Relaxed structures: Sr2Cl2BrI

Biaxial strain was applied to Sr2Cl2BrI in the (0001) plane. Positive strain is tensile. Indices refer to the conventional cell of the ordered crystal (R3m). The atoms and the rest of the lattice relaxed, so that the only stress is the imposed one.

Sr2Cl2BrI (R3m), +1.2% biaxial strain in the (0001) plane, relaxed in PBE (VASP):
{"group": "R3m", "cell": {"a": 4.884, "c": 31.102}, "sites": [["Br", "3a", 0, 0, 0.0048], ["Cl", "3a", 0, 0, 0.261], ["Cl", "3a", 0, 0, 0.7477], ["I", "3a", 0, 0, 0.504], ["Sr", "3a", 0, 0, 0.1096], ["Sr", "3a", 0, 0, 0.623]]}

Sr2Cl2BrI (R3m), +2.4% biaxial strain in the (0001) plane, relaxed in PBE (VASP):
{"group": "R3m", "cell": {"a": 4.942, "c": 30.499}, "sites": [["Br", "3a", 0, 0, 0.0045], ["Cl", "3a", 0, 0, 0.2617], ["Cl", "3a", 0, 0, 0.7476], ["I", "3a", 0, 0, 0.5039], ["Sr", "3a", 0, 0, 0.1093], ["Sr", "3a", 0, 0, 0.623]]}

Sr2Cl2BrI (R3m), +3.6% biaxial strain in the (0001) plane, relaxed in PBE (VASP):
{"group": "R3m", "cell": {"a": 5.0, "c": 29.926}, "sites": [["Br", "3a", 0, 0, 0.0039], ["Cl", "3a", 0, 0, 0.2625], ["Cl", "3a", 0, 0, 0.7473], ["I", "3a", 0, 0, 0.5037], ["Sr", "3a", 0, 0, 0.1091], ["Sr", "3a", 0, 0, 0.6234]]}

Sr2Cl2BrI (R3m), +3.6% biaxial strain in the (0001) plane, other dimensions held, relaxed in PBE (VASP):
{"group": "R3m", "cell": {"a": 5.0, "c": 31.804}, "sites": [["Br", "3a", 0, 0, 0.0047], ["Cl", "3a", 0, 0, 0.2643], ["Cl", "3a", 0, 0, 0.7474], ["I", "3a", 0, 0, 0.5009], ["Sr", "3a", 0, 0, 0.108], ["Sr", "3a", 0, 0, 0.6248]]}
